Ba6SiN2Te (P-6m2)

This crystal was modelled from Ba6CN2Te (P-6m2; itself made from Ba3NSb by substitution) by replacing C by Si.

How was it computed?
PBE: plane-wave DFT (Quantum ESPRESSO), gave the structure
HSE06: hybrid DFT (VASP), at the PBE geometry
MACE-MPA-0: machine-learned potential, relaxed for itself

Computing times, on virtual CPUs of a shared server
Method | k-points | One run
PBE (Quantum ESPRESSO) | 4×4×4 | 2.1 min on 4 CPUs
HSE06 (VASP) | 2×2×2 | not given
MACE-MPA-0 | n/a | under 1 s on 1 CPU
One run is the wall time to compute the 10-atom cell from scratch, at fixed geometry with those k-points, plus any analysis of its bands, orbitals and charges, which differs between methods.

A machine-learned potential finds that this structure, once disturbed, distorts and gains at least 15 meV per atom. Spin-orbit coupling is left out of the properties listed below, though the crystal holds Te.

What does the calculation predict?
Band gap (eV): PBE gives 0.23, HSE06 gives 0.67
Formation energy (eV/atom): PBE gives −0.694, MACE-MPA-0 gives −0.639
Volume per atom (Å³): PBE gives 33.11, MACE-MPA-0 gives 32.05

What is known of its stability?
At 0 K, MACE-MPA-0 finds it unstable against strain.

Where are the atoms?
The crystal is hexagonal (P-6m2). Its primitive cell in extended XYZ format, in Å:
10
Lattice="7.5658 0 0 -3.7829 6.5522 0 0 0 6.6783" pbc="T T T"
Si 0 4.368 3.339
N 0 0 1.646
N 0 0 5.032
Te 3.783 2.184 0
Ba 1.935 5.485 0
Ba 5.773 1.035 3.339
Ba 0 2.134 0
Ba 3.783 4.482 3.339
Ba 1.793 1.035 3.339
Ba -1.935 5.485 0

Ba has 2 N at 2.67 to 2.69, 2 Si at 3.78 to 4.02 and 2 Te at 3.78 to 4.05 Å.